Relaxed structures from a DFT study of interstitial H in In2O3 (Ia-3)

They can include metastable forms and reference structures, such as a clean host or a free molecule. Learned potentials proposed many of the starting structures, and made any amorphous part.

A periodic cell (HIn32O48, charge +1), relaxed in r2SCAN:
81
Lattice="0 0 -10.1568 0 10.1568 0 10.1568 0 0" pbc="T T T"
In 5.081 5.071 -10.152
In 7.598 2.184 -10.145
In 0.005 5.096 -10.135
In 7.618 7.261 -10.148
In 2.563 7.937 -10.136
In 5.102 10.136 -10.146
O 3.654 1.328 -9.205
O 6.502 3.729 -9.184
O 1.435 6.414 -9.175
O 8.739 8.805 -9.191
O 9.195 1.411 -8.827
O 0.976 3.639 -8.825
O 6.05 6.493 -8.811
O 4.122 8.723 -8.808
O 6.423 0.96 -8.729
O 3.739 4.1 -8.729
O 8.819 6.04 -8.721
O 1.348 9.184 -8.737
In 5.085 2.536 -7.974
In 0.006 7.606 -7.97
In 2.207 5.079 -7.615
In 7.273 5.071 -7.615
In 2.896 10.142 -7.63
In 7.954 10.138 -7.626
In 10.152 2.537 -7.293
In 5.084 7.605 -7.269
O 1.361 0.967 -6.501
O 8.812 4.098 -6.49
O 3.741 6.042 -6.493
O 6.419 9.179 -6.497
O 4.142 1.4 -6.441
O 6.037 3.649 -6.421
O 0.98 6.518 -6.413
O 9.17 8.695 -6.436
O 8.747 1.327 -6.046
O 1.414 3.738 -6.05
O 6.51 6.41 -6.042
O 3.648 8.811 -6.042
In 2.618 2.228 -5.166
In 0.003 10.084 -5.154
In 7.592 2.864 -5.096
In 5.092 5.084 -5.072
In 10.151 5.107 -5.095
In 2.548 7.279 -5.07
In 7.606 7.949 -5.073
In 5.069 10.135 -5.074
H 0.171 2.35 -4.251
O 6.47 1.332 -4.11
O 3.669 3.74 -4.114
O 8.729 6.404 -4.097
O 1.435 8.883 -4.088
O 0.8 1.65 -3.899
O 9.248 3.581 -3.753
O 3.649 0.983 -3.672
O 6.448 4.095 -3.654
O 1.341 6.071 -3.654
O 4.114 6.502 -3.732
O 6.046 8.729 -3.731
O 8.829 9.191 -3.668
In 5.074 2.537 -2.877
In 10.151 7.62 -2.871
In 2.883 5.083 -2.54
In 7.961 5.077 -2.535
In 2.259 10.089 -2.493
In 7.276 10.151 -2.544
In 5.103 7.593 -2.188
In 10.126 2.575 -2.034
O 8.818 0.964 -1.414
O 1.344 4.12 -1.403
O 6.425 6.032 -1.417
O 3.776 9.158 -1.405
O 6.045 1.412 -1.346
O 4.108 3.651 -1.348
O 9.194 6.497 -1.337
O 0.989 8.715 -1.333
O 1.444 1.322 -1.047
O 3.66 6.406 -0.966
O 6.526 8.807 -0.971
O 8.702 3.761 -0.939
In 2.559 2.878 -0.003
In 0.002 10.131 0

A periodic cell (HIn32O48, charge -1), relaxed in r2SCAN:
81
Lattice="0 0 -10.1568 0 10.1568 0 10.1568 0 0" pbc="T T T"
In 7.601 7.282 -10.155
In 0.052 0.051 -10.111
In 2.462 2.827 -10.048
O 3.819 1.354 -9.283
O 6.506 3.745 -9.205
O 1.42 6.448 -9.21
O 8.734 8.829 -9.201
O 9.14 1.439 -8.828
O 0.882 3.818 -8.808
O 6.023 6.501 -8.824
O 4.102 8.757 -8.833
O 6.448 0.952 -8.742
O 3.721 4.106 -8.716
O 8.789 6.078 -8.74
O 1.336 9.14 -8.723
H 1.57 1.57 -8.591
In 5.104 2.531 -7.986
In 10.15 7.621 -7.966
In 2.827 0.114 -7.702
In 7.969 -0.001 -7.62
In 2.177 5.103 -7.63
In 7.285 5.07 -7.627
In 0.115 2.461 -7.335
In 5.05 7.634 -7.293
O 8.839 4.074 -6.537
O 3.727 6.053 -6.51
O 6.414 9.181 -6.515
O 4.107 1.447 -6.443
O 6.054 3.652 -6.436
O 0.958 6.505 -6.418
O 9.171 8.714 -6.414
O 1.355 0.881 -6.344
O 8.758 1.329 -6.061
O 1.448 3.72 -6.056
O 6.489 6.412 -6.062
O 3.626 8.838 -6.088
In 5.06 0.002 -5.113
In 2.533 2.176 -5.059
In 7.635 2.87 -5.113
In 0.003 5.05 -5.103
In 5.066 5.064 -5.098
In 2.536 7.285 -5.092
In 7.604 7.946 -5.09
In 10.136 10.134 -5.041
O 6.502 1.338 -4.14
O 3.654 3.727 -4.109
O 8.732 6.405 -4.128
O 1.423 8.788 -4.084
O 4.101 6.488 -3.75
O 6.035 8.731 -3.757
O 3.746 0.957 -3.657
O 0.953 1.42 -3.714
O 9.182 3.647 -3.749
O 6.414 4.1 -3.675
O 1.34 6.022 -3.661
O 8.803 9.157 -3.648
In 5.071 2.536 -2.878
In 0.008 7.6 -2.879
In 7.283 0.007 -2.562
In 7.947 5.073 -2.559
In 2.871 5.05 -2.528
In 2.196 10.15 -2.541
In 0 2.543 -2.194
In 5.073 7.603 -2.217
O 8.829 0.962 -1.428
O 6.078 1.422 -1.374
O 1.331 4.102 -1.405
O 6.406 6.035 -1.431
O 9.158 6.514 -1.359
O 3.748 9.17 -1.448
O 4.076 3.625 -1.325
O 0.962 8.735 -1.334
O 1.439 1.335 -1.022
O 8.715 3.748 -0.992
O 3.648 6.413 -0.982
O 6.515 8.803 -1.005
In 7.622 2.196 -0.013
In 5.05 5.059 -0.004
In 10.135 5.122 -0.027
In 2.543 7.968 -0.007
In 5.122 10.135 -0.028

A periodic cell (HIn32O48, atomic moments summing to 0.7 μB), relaxed in r2SCAN:
81
Lattice="0 0 -10.1568 0 10.1568 0 10.1568 0 0" pbc="T T T"
In 0.009 0.008 -10.154
O 3.689 1.34 -9.214
O 6.501 3.737 -9.197
O 1.421 6.421 -9.197
O 8.736 8.817 -9.196
O 9.168 1.428 -8.82
O 0.949 3.688 -8.822
O 6.044 6.5 -8.821
O 4.109 8.732 -8.823
O 6.422 0.966 -8.742
H 1.476 1.474 -8.688
O 3.731 4.105 -8.739
O 8.809 6.048 -8.742
O 1.344 9.167 -8.734
In 5.084 2.539 -7.968
In 10.15 7.612 -7.966
In 2.886 0.001 -7.628
In 2.194 5.083 -7.623
In 7.273 5.076 -7.625
In 7.959 10.152 -7.623
In 0.001 2.534 -7.277
In 5.075 7.616 -7.28
O 1.341 0.948 -6.475
O 8.815 4.107 -6.511
O 3.735 6.045 -6.508
O 6.418 9.185 -6.508
O 4.107 1.423 -6.431
O 6.046 3.655 -6.427
O 0.966 6.5 -6.425
O 9.184 8.729 -6.424
O 8.733 1.339 -6.054
O 1.424 3.731 -6.057
O 6.5 6.418 -6.055
O 3.653 8.814 -6.055
In 5.078 -0.001 -5.087
In 2.54 2.194 -5.08
In 7.617 2.882 -5.088
In 0 5.075 -5.085
In 5.077 5.077 -5.085
In 2.538 7.272 -5.086
In 7.614 7.957 -5.085
In 10.144 10.15 -5.071
O 6.502 1.341 -4.119
O 3.655 3.735 -4.117
O 8.734 6.418 -4.117
O 1.421 8.808 -4.115
O 3.738 0.966 -3.662
O 0.967 1.421 -3.741
O 9.185 3.654 -3.745
O 6.418 4.107 -3.663
O 1.341 6.043 -3.661
O 4.108 6.499 -3.744
O 6.046 8.733 -3.744
O 8.81 9.179 -3.656
In 5.077 2.537 -2.89
In 0.002 7.615 -2.888
In 2.197 10.15 -2.551
In 7.276 0.001 -2.547
In 2.883 5.075 -2.546
In 7.957 5.078 -2.549
In 10.152 2.54 -2.205
In 5.078 7.613 -2.205
O 8.818 0.966 -1.427
O 6.048 1.42 -1.354
O 1.34 4.108 -1.43
O 6.419 6.045 -1.429
O 9.18 6.506 -1.353
O 3.739 9.183 -1.433
O 4.107 3.652 -1.348
O 0.967 8.736 -1.345
O 1.429 1.343 -0.995
O 8.73 3.738 -0.98
O 3.655 6.417 -0.977
O 6.507 8.809 -0.983
In 7.612 2.196 -0.013
In 2.535 2.885 -0.005
In 5.076 5.076 -0.005
In 10.15 5.091 -0.019
In 7.615 7.275 -0.004
In 2.541 7.958 -0.011
In 5.092 10.143 -0.013

A periodic cell (HIn64O96, charge +1), relaxed in r2SCAN:
161
Lattice="-10.1568 -10.1568 0 -10.1568 0 -10.1568 0 -10.1568 -10.1568" pbc="T T T"
O -11.583 -11.493 -19.354
O -14.271 -13.807 -18.974
O -16.582 -16.204 -18.892
In -13.044 -15.23 -17.773
In -12.368 -10.156 -17.792
In -10.165 -7.611 -17.463
In -15.24 -12.694 -17.43
O -16.582 -14.264 -16.66
O -13.899 -11.118 -16.664
O -8.8 -9.182 -16.666
O -16.177 -18.905 -16.6
O -14.276 -16.655 -16.578
O -11.149 -11.602 -16.601
O -18.904 -16.572 -16.216
O -13.814 -13.889 -16.207
O -11.567 -8.817 -16.21
In -10.158 -10.217 -15.319
In -7.545 -7.921 -15.33
In -12.707 -17.428 -15.238
In -15.231 -15.222 -15.236
In -10.163 -15.219 -15.238
In -17.777 -13.033 -15.235
In -12.712 -12.35 -15.236
H -9.983 -7.803 -14.426
O -13.852 -18.968 -14.269
O -16.657 -16.569 -14.277
O -11.586 -13.877 -14.265
O -8.722 -11.416 -14.251
O -13.814 -8.81 -14.274
O -9.362 -8.494 -14.065
O -11.131 -16.649 -13.902
O -16.208 -13.805 -13.896
O -14.265 -11.573 -13.896
O -11.079 -6.562 -13.909
O -13.899 -16.201 -13.811
O -18.982 -14.267 -13.815
O -8.818 -14.222 -13.813
O -11.484 -11.101 -13.829
O -6.514 -9.167 -13.833
In -15.248 -17.764 -13.04
In -10.172 -12.681 -13.035
In -17.438 -15.224 -12.702
In -12.358 -15.229 -12.699
In -7.902 -10.215 -12.653
In -2.892 -10.153 -12.7
In -13.041 -10.149 -12.705
In -12.361 -5.068 -12.699
In -10.162 -17.766 -12.362
In -15.238 -12.69 -12.357
In -5.064 -12.71 -12.351
In -10.196 -7.571 -12.199
O -11.51 -19.335 -11.592
O -8.82 -16.194 -11.594
O -13.899 -14.26 -11.586
O -16.579 -11.121 -11.59
O -6.389 -11.146 -11.564
O -11.495 -9.184 -11.572
O -8.822 -6.032 -11.561
O -11.131 -13.8 -11.499
O -19.348 -11.576 -11.503
O -9.174 -11.586 -11.495
O -14.261 -8.727 -11.504
O -4.129 -8.731 -11.505
O -6.062 -6.495 -11.508
O -11.127 -3.655 -11.502
O -8.717 -8.824 -11.211
O -11.586 -16.569 -11.132
O -16.668 -13.89 -11.133
O -6.503 -13.896 -11.126
O -13.805 -11.49 -11.135
O -3.648 -11.497 -11.128
O -11.62 -6.388 -11.1
In -7.62 -17.427 -10.169
In -15.24 -15.226 -10.163
In -10.162 -15.23 -10.165
In -5.083 -15.235 -10.156
In -12.703 -13.036 -10.159
In -17.776 -12.345 -10.166
In -15.237 -10.156 -10.168
In -10.157 -10.171 -10.154
In -2.549 -7.95 -10.17
In -7.609 -7.267 -10.157
In -12.699 -2.881 -10.156
In -7.605 -12.367 -10.136
In -5.066 -10.16 -10.145
In -12.718 -7.967 -10.14
In -10.159 -5.051 -10.136
O -8.74 -13.891 -9.189
O -11.585 -11.496 -9.19
O -16.658 -8.81 -9.199
O -6.518 -8.817 -9.203
O -13.813 -6.415 -9.186
O -3.663 -6.414 -9.196
O -8.725 -3.731 -9.183
O -9.188 -16.653 -8.826
O -14.27 -13.806 -8.82
O -16.203 -11.582 -8.825
O -6.047 -11.575 -8.809
O -11.119 -8.731 -8.828
O -0.981 -8.731 -8.826
O -9.191 -6.508 -8.826
O -11.501 -14.266 -8.734
O -8.815 -11.122 -8.739
O -13.898 -9.192 -8.733
O -3.744 -9.175 -8.736
O -6.424 -6.04 -8.736
O -11.501 -4.1 -8.727
O -8.822 -0.961 -8.741
In -10.165 -12.693 -7.964
In -15.23 -7.61 -7.976
In -5.089 -7.611 -7.968
In -10.154 -2.536 -7.976
In -7.962 -15.224 -7.628
In -17.426 -10.161 -7.643
In -12.356 -10.157 -7.616
In -7.281 -10.15 -7.615
In -7.961 -5.073 -7.613
In -2.89 -5.073 -7.626
In -10.163 -7.612 -7.274
In -5.082 -2.539 -7.28
O -13.902 -11.127 -6.505
O -8.824 -9.18 -6.506
O -1.349 -6.05 -6.501
O -11.502 -6.042 -6.505
O -6.422 -4.102 -6.502
O -9.19 -13.802 -6.425
O -11.131 -11.582 -6.42
O -6.055 -8.725 -6.427
O -4.118 -6.496 -6.428
O -9.187 -3.63 -6.414
O -6.517 -1.335 -6.052
O -6.508 -11.493 -6.048
O -11.594 -8.813 -6.049
O -8.739 -6.406 -6.048
O -3.655 -3.736 -6.05
In -10.169 -15.208 -5.099
In -12.703 -12.351 -5.082
In -10.163 -10.153 -5.08
In -5.087 -10.15 -5.082
In -7.624 -7.952 -5.081
In -2.562 -7.278 -5.102
In -5.08 -5.071 -5.081
In -7.616 -2.869 -5.077
In -5.089 -0.011 -5.08
O -8.739 -11.494 -4.113
O -6.501 -6.409 -4.113
O -1.434 -3.749 -4.108
O -11.51 -11.129 -3.659
O -6.424 -9.178 -3.658
O -9.195 -8.725 -3.744
O -3.717 -6.046 -3.663
O -6.049 -3.645 -3.74
O -4.123 -1.42 -3.739
In -10.16 -12.69 -2.884
In -5.08 -7.612 -2.886
In -7.965 -10.149 -2.546
In -7.279 -5.069 -2.545
O -3.738 -4.113 -1.422
O -6.048 -6.498 -1.348
O -8.74 -8.809 -0.976
In -10.165 -10.15 -0.014

A periodic cell (HIn32O48, charge +1), relaxed in HSE06:
81
Lattice="0 0 -10.1568 0 10.1568 0 10.1568 0 0" pbc="T T T"
In 5.082 5.071 -10.153
In 7.598 2.183 -10.144
In 0.005 5.097 -10.135
In 7.619 7.264 -10.15
In 2.561 7.934 -10.134
In 5.1 10.139 -10.148
O 3.655 1.33 -9.201
O 6.5 3.727 -9.182
O 1.432 6.413 -9.169
O 8.741 8.805 -9.186
O 9.193 1.41 -8.825
O 0.977 3.641 -8.824
O 6.054 6.49 -8.811
O 4.118 8.726 -8.806
O 6.422 0.962 -8.732
O 3.738 4.098 -8.733
O 8.818 6.043 -8.725
O 1.348 9.18 -8.74
In 5.085 2.538 -7.973
In 0.005 7.606 -7.968
In 2.208 5.077 -7.614
In 7.275 5.071 -7.614
In 2.892 10.143 -7.63
In 7.954 10.141 -7.626
In 10.155 2.534 -7.291
In 5.084 7.604 -7.27
O 1.361 0.965 -6.499
O 8.814 4.097 -6.49
O 3.74 6.045 -6.493
O 6.421 9.176 -6.496
O 4.137 1.4 -6.441
O 6.044 3.65 -6.421
O 0.981 6.513 -6.412
O 9.169 8.7 -6.436
O 8.746 1.329 -6.051
O 1.417 3.736 -6.055
O 6.507 6.411 -6.044
O 3.651 8.81 -6.044
In 2.616 2.226 -5.164
In -0.001 10.087 -5.152
In 7.597 2.867 -5.091
In 5.091 5.082 -5.074
In 10.154 5.1 -5.09
In 2.549 7.279 -5.071
In 7.606 7.948 -5.072
In 5.071 10.136 -5.076
H 0.176 2.345 -4.252
O 6.465 1.335 -4.109
O 3.674 3.737 -4.114
O 8.735 6.406 -4.097
O 1.432 8.886 -4.084
O 0.795 1.655 -3.905
O 3.645 0.982 -3.673
O 9.242 3.589 -3.749
O 6.448 4.095 -3.656
O 1.345 6.078 -3.655
O 4.112 6.498 -3.731
O 6.048 8.732 -3.73
O 8.826 9.185 -3.67
In 5.074 2.538 -2.878
In 10.15 7.62 -2.869
In 2.882 5.081 -2.541
In 7.961 5.078 -2.537
In 2.261 10.086 -2.488
In 7.277 10.152 -2.544
In 5.103 7.593 -2.189
In 10.124 2.577 -2.04
O 8.818 0.968 -1.41
O 1.344 4.116 -1.399
O 6.427 6.036 -1.416
O 3.775 9.152 -1.401
O 6.048 1.41 -1.348
O 4.105 3.653 -1.349
O 9.191 6.494 -1.338
O 0.992 8.716 -1.333
O 1.439 1.325 -1.054
O 3.662 6.406 -0.968
O 6.522 8.807 -0.974
O 8.706 3.757 -0.943
In 2.559 2.877 -0.002
In 0.002 10.13 0.001

A periodic cell (HIn32O48, net moment 1 μB), relaxed in HSE06:
81
Lattice="0 0 -10.1568 0 10.1568 0 10.1568 0 0" pbc="T T T"
In 5.081 5.071 -10.153
In 0.002 10.132 -10.155
In 7.598 2.184 -10.144
In 0.005 5.096 -10.135
In 7.619 7.263 -10.149
In 2.562 7.936 -10.136
In 5.101 10.138 -10.146
O 3.656 1.33 -9.202
O 6.498 3.728 -9.182
O 1.432 6.414 -9.171
O 8.74 8.803 -9.187
O 9.192 1.41 -8.824
O 0.978 3.642 -8.824
O 6.053 6.491 -8.811
O 4.119 8.725 -8.807
O 6.423 0.963 -8.731
O 3.738 4.098 -8.732
O 8.817 6.043 -8.725
O 1.349 9.18 -8.739
In 5.085 2.537 -7.973
In 0.005 7.606 -7.969
In 2.208 5.079 -7.615
In 7.274 5.071 -7.615
In 2.895 10.143 -7.63
In 7.953 10.139 -7.626
In 10.154 2.536 -7.292
In 5.083 7.605 -7.27
O 1.362 0.967 -6.498
O 8.812 4.096 -6.489
O 3.74 6.045 -6.492
O 6.42 9.176 -6.494
O 4.14 1.399 -6.443
O 6.042 3.652 -6.422
O 0.982 6.513 -6.415
O 9.167 8.697 -6.438
O 1.416 3.737 -6.053
O 8.748 1.328 -6.049
O 6.506 6.411 -6.046
O 3.651 8.81 -6.045
In 2.62 2.23 -5.167
In 0 10.083 -5.155
In 7.593 2.864 -5.095
In 5.091 5.083 -5.074
In 10.154 5.104 -5.094
In 2.548 7.28 -5.071
In 7.606 7.947 -5.073
In 5.071 10.137 -5.076
H 0.173 2.351 -4.248
O 6.468 1.334 -4.108
O 3.673 3.738 -4.112
O 8.733 6.403 -4.096
O 1.432 8.884 -4.085
O 0.797 1.656 -3.902
O 9.246 3.583 -3.752
O 3.647 0.983 -3.675
O 6.449 4.093 -3.657
O 1.343 6.074 -3.656
O 4.111 6.499 -3.732
O 6.048 8.731 -3.731
O 8.827 9.187 -3.67
In 5.074 2.537 -2.878
In 10.152 7.619 -2.869
In 2.883 5.082 -2.539
In 7.959 5.079 -2.535
In 2.263 10.086 -2.489
In 7.277 10.151 -2.543
In 5.101 7.594 -2.19
In 10.125 2.577 -2.033
O 8.817 0.968 -1.41
O 1.344 4.118 -1.399
O 6.426 6.036 -1.415
O 3.775 9.153 -1.401
O 6.047 1.409 -1.347
O 4.105 3.653 -1.348
O 9.191 6.494 -1.338
O 0.991 8.716 -1.332
O 1.44 1.323 -1.051
O 3.663 6.407 -0.968
O 6.521 8.806 -0.973
O 8.703 3.759 -0.943
In 2.558 2.877 -0.002

A periodic cell (HIn32O48, charge -1), relaxed in HSE06:
81
Lattice="0 0 -10.1568 0 10.1568 0 10.1568 0 0" pbc="T T T"
In 7.602 7.282 -10.155
In 0.038 0.037 -10.125
In 2.466 2.828 -10.051
O 3.824 1.356 -9.28
O 6.504 3.743 -9.202
O 1.419 6.454 -9.204
O 8.732 8.825 -9.194
O 9.147 1.432 -8.831
O 0.884 3.823 -8.806
O 6.023 6.499 -8.824
O 4.097 8.756 -8.834
O 6.455 0.958 -8.744
O 3.717 4.103 -8.721
O 8.786 6.08 -8.744
O 1.332 9.146 -8.731
H 1.573 1.572 -8.589
In 5.104 2.532 -7.986
In 10.149 7.622 -7.967
In 2.828 0.112 -7.698
In 2.178 5.103 -7.63
In 7.282 5.073 -7.625
In 7.967 10.155 -7.619
In 0.112 2.464 -7.335
In 5.05 7.635 -7.292
O 8.83 4.081 -6.529
O 3.727 6.054 -6.507
O 6.414 9.178 -6.512
O 4.104 1.441 -6.446
O 6.055 3.656 -6.437
O 0.961 6.502 -6.419
O 9.17 8.717 -6.416
O 1.357 0.883 -6.338
O 8.757 1.329 -6.066
O 1.442 3.716 -6.059
O 6.486 6.415 -6.063
O 3.634 8.829 -6.081
In 2.533 2.177 -5.059
In 7.636 2.87 -5.113
In 0 5.051 -5.103
In 5.068 5.067 -5.096
In 2.538 7.282 -5.088
In 7.604 7.946 -5.091
In 5.059 10.155 -5.112
In 10.136 10.139 -5.04
O 6.5 1.338 -4.139
O 3.657 3.726 -4.108
O 8.733 6.408 -4.123
O 1.419 8.786 -4.082
O 6.04 8.733 -3.754
O 3.744 0.96 -3.66
O 0.959 1.417 -3.708
O 9.18 3.65 -3.749
O 6.416 4.099 -3.678
O 1.339 6.023 -3.663
O 4.1 6.485 -3.747
O 8.803 9.159 -3.652
In 5.074 2.537 -2.881
In 0.008 7.601 -2.88
In 7.283 0.007 -2.561
In 7.947 5.072 -2.559
In 2.871 5.049 -2.527
In 2.195 10.149 -2.54
In -0.001 2.543 -2.196
In 5.072 7.603 -2.217
O 8.826 0.969 -1.431
O 6.081 1.418 -1.377
O 1.33 4.096 -1.406
O 6.409 6.04 -1.43
O 9.159 6.51 -1.36
O 3.747 9.168 -1.445
O 4.082 3.634 -1.334
O 0.969 8.732 -1.337
O 1.432 1.331 -1.016
O 8.718 3.747 -0.993
O 3.651 6.413 -0.984
O 6.511 8.803 -1.004
In 7.623 2.195 -0.014
In 5.051 5.059 -0.007
In 10.14 5.122 -0.027
In 2.544 7.966 -0.007
In 5.123 10.135 -0.023

A periodic cell (HIn32O48, net moment 1 μB), relaxed in HSE06:
81
Lattice="0 0 -10.1568 0 10.1568 0 10.1568 0 0" pbc="T T T"
O 3.69 1.343 -9.212
O 6.498 3.736 -9.194
O 1.42 6.423 -9.196
O 8.735 8.815 -9.192
O 9.17 1.425 -8.818
O 0.951 3.689 -8.819
O 6.045 6.499 -8.821
O 4.11 8.734 -8.821
O 6.424 0.966 -8.743
H 1.467 1.465 -8.696
O 3.729 4.105 -8.742
O 8.808 6.053 -8.743
O 1.345 9.169 -8.737
In 5.083 2.537 -7.971
In 10.153 7.614 -7.967
In 2.191 5.082 -7.625
In 7.272 5.078 -7.626
In 2.89 10.152 -7.623
In 7.96 10.155 -7.622
In 10.153 2.539 -7.273
In 5.077 7.615 -7.28
O 1.344 0.951 -6.473
O 8.81 4.108 -6.506
O 3.733 6.047 -6.507
O 6.42 9.183 -6.507
O 4.105 1.42 -6.434
O 6.048 3.655 -6.43
O 0.968 6.497 -6.427
O 9.181 8.731 -6.426
O 8.735 1.341 -6.053
O 1.421 3.729 -6.057
O 6.498 6.418 -6.056
O 3.657 8.81 -6.055
In 2.538 2.191 -5.08
In 7.616 2.883 -5.086
In -0.001 5.075 -5.085
In 5.076 5.075 -5.087
In 2.537 7.271 -5.085
In 7.614 7.957 -5.085
In 5.078 10.155 -5.087
In 10.149 10.15 -5.074
O 6.5 1.341 -4.117
O 3.656 3.732 -4.115
O 8.734 6.419 -4.115
O 1.42 8.807 -4.109
O 3.737 0.968 -3.665
O 0.967 1.419 -3.739
O 9.184 3.656 -3.744
O 6.419 4.106 -3.665
O 1.342 6.045 -3.663
O 4.107 6.497 -3.744
O 6.048 8.734 -3.743
O 8.811 9.181 -3.661
In 5.078 2.536 -2.891
In 0 7.615 -2.889
In 7.274 -0.001 -2.548
In 2.883 5.076 -2.547
In 7.958 5.078 -2.549
In 2.196 10.153 -2.548
In 10.155 2.54 -2.203
In 5.079 7.613 -2.205
O 8.815 0.97 -1.428
O 6.054 1.419 -1.355
O 4.109 3.657 -1.353
O 1.342 4.109 -1.429
O 6.42 6.047 -1.429
O 9.182 6.501 -1.352
O 3.737 9.18 -1.431
O 0.971 8.734 -1.348
O 1.426 1.344 -0.993
O 8.732 3.737 -0.982
O 3.656 6.419 -0.979
O 6.502 8.81 -0.981
In 0.003 0.002 -0.004
In 7.615 2.196 -0.009
In 2.54 2.889 -0.011
In 5.076 5.077 -0.007
In 10.151 5.088 -0.014
In 7.615 7.274 -0.006
In 2.54 7.959 -0.008
In 5.088 10.148 -0.012

A periodic cell (HIn32O48, charge +1), relaxed in DD-RSH-CAM:
81
Lattice="0 0 -10.1568 0 10.1568 0 10.1568 0 0" pbc="T T T"
In 5.083 5.072 -10.154
In 7.618 7.263 -10.15
In 0 10.129 -10.155
In 7.597 2.182 -10.144
In 0.005 5.097 -10.135
In 2.561 7.935 -10.134
In 5.098 10.139 -10.148
O 3.661 1.335 -9.198
O 6.493 3.723 -9.18
O 1.425 6.417 -9.167
O 8.746 8.8 -9.184
O 9.191 1.404 -8.821
O 0.979 3.648 -8.82
O 6.056 6.484 -8.807
O 4.115 8.732 -8.802
O 6.426 0.964 -8.74
O 3.735 4.097 -8.74
O 8.814 6.046 -8.732
O 1.352 9.178 -8.746
In 5.085 2.537 -7.974
In 0.004 7.606 -7.969
In 2.208 5.077 -7.616
In 7.273 5.072 -7.615
In 2.894 10.142 -7.629
In 7.954 10.141 -7.627
In 10.155 2.535 -7.29
In 5.084 7.604 -7.269
O 1.365 0.965 -6.492
O 8.81 4.095 -6.485
O 3.736 6.048 -6.488
O 6.425 9.173 -6.491
O 4.132 1.397 -6.444
O 6.047 3.656 -6.425
O 0.983 6.506 -6.416
O 9.169 8.709 -6.44
O 8.751 1.335 -6.055
O 1.413 3.731 -6.058
O 6.5 6.416 -6.047
O 3.658 8.806 -6.045
In 2.615 2.225 -5.163
In 10.151 10.089 -5.152
In 7.597 2.869 -5.092
In 0 5.099 -5.091
In 5.091 5.082 -5.076
In 2.55 7.277 -5.072
In 7.606 7.949 -5.074
In 5.073 10.137 -5.079
H 0.182 2.335 -4.237
O 6.459 1.34 -4.107
O 3.681 3.732 -4.113
O 8.742 6.408 -4.096
O 1.424 8.885 -4.082
O 0.794 1.651 -3.9
O 3.64 0.982 -3.677
O 9.243 3.593 -3.746
O 6.453 4.094 -3.663
O 1.35 6.081 -3.662
O 4.11 6.492 -3.727
O 6.05 8.739 -3.727
O 8.821 9.181 -3.675
In 5.076 2.539 -2.879
In 10.151 7.619 -2.87
In 2.885 5.081 -2.54
In 7.963 5.078 -2.537
In 2.262 10.083 -2.486
In 7.275 10.152 -2.544
In 5.102 7.594 -2.188
In 10.124 2.578 -2.038
O 8.814 0.972 -1.403
O 6.05 1.404 -1.352
O 4.103 3.659 -1.353
O 1.347 4.113 -1.392
O 6.431 6.04 -1.411
O 3.77 9.149 -1.394
O 9.189 6.488 -1.343
O 0.993 8.722 -1.336
O 1.432 1.328 -1.057
O 3.668 6.41 -0.97
O 6.514 8.803 -0.975
O 8.713 3.752 -0.946
In 2.56 2.88 -0.002

A periodic cell (HIn32O48, charge -1), relaxed in DD-RSH-CAM:
81
Lattice="0 0 -10.1568 0 10.1568 0 10.1568 0 0" pbc="T T T"
In 0.035 0.034 -10.128
In 2.471 2.827 -10.059
O 3.826 1.358 -9.272
O 6.497 3.738 -9.199
O 1.413 6.458 -9.202
O 8.737 8.82 -9.19
O 9.146 1.423 -8.829
O 0.892 3.825 -8.804
O 8.783 6.082 -8.75
O 6.027 6.495 -8.821
O 4.095 8.759 -8.829
O 6.458 0.96 -8.75
O 3.713 4.101 -8.73
O 1.334 9.145 -8.739
H 1.57 1.569 -8.593
In 5.102 2.531 -7.988
In 10.151 7.622 -7.97
In 2.827 0.104 -7.692
In 7.967 -0.001 -7.62
In 2.176 5.101 -7.631
In 7.279 5.075 -7.626
In 0.105 2.47 -7.335
In 5.051 7.635 -7.29
O 4.102 1.432 -6.45
O 8.821 4.086 -6.517
O 3.722 6.055 -6.501
O 6.418 9.177 -6.505
O 6.056 3.662 -6.441
O 0.964 6.496 -6.424
O 9.168 8.724 -6.422
O 1.358 0.89 -6.337
O 8.76 1.333 -6.068
O 1.433 3.712 -6.061
O 6.481 6.42 -6.064
O 3.645 8.82 -6.076
In 2.532 2.175 -5.062
In 7.635 2.872 -5.112
In 0 5.053 -5.102
In 5.068 5.067 -5.095
In 2.537 7.278 -5.087
In 7.605 7.949 -5.091
In 5.061 10.155 -5.11
In 10.14 10.141 -5.046
O 6.496 1.341 -4.136
O 3.663 3.721 -4.107
O 8.738 6.413 -4.119
O 1.413 8.782 -4.08
O 3.739 0.963 -3.667
O 0.961 1.412 -3.704
O 9.178 3.657 -3.745
O 6.421 4.098 -3.683
O 1.342 6.026 -3.667
O 4.099 6.48 -3.742
O 6.044 8.737 -3.749
O 8.801 9.162 -3.662
In 5.076 2.536 -2.884
In 0.006 7.604 -2.882
In 7.281 0.005 -2.559
In 7.95 5.071 -2.558
In 2.873 5.05 -2.528
In 2.193 10.15 -2.54
In 0 2.542 -2.196
In 5.072 7.604 -2.213
O 8.82 0.973 -1.426
O 6.082 1.412 -1.38
O 1.334 4.094 -1.403
O 6.414 6.043 -1.425
O 9.163 6.5 -1.362
O 3.741 9.167 -1.438
O 4.088 3.645 -1.343
O 0.973 8.736 -1.342
O 1.424 1.334 -1.017
O 8.725 3.741 -0.995
O 3.658 6.417 -0.985
O 6.501 8.8 -1
In 7.623 2.192 -0.012
In 5.054 5.06 -0.007
In 10.142 5.116 -0.023
In 7.604 7.281 -0.001
In 2.543 7.966 -0.006
In 5.117 10.14 -0.021
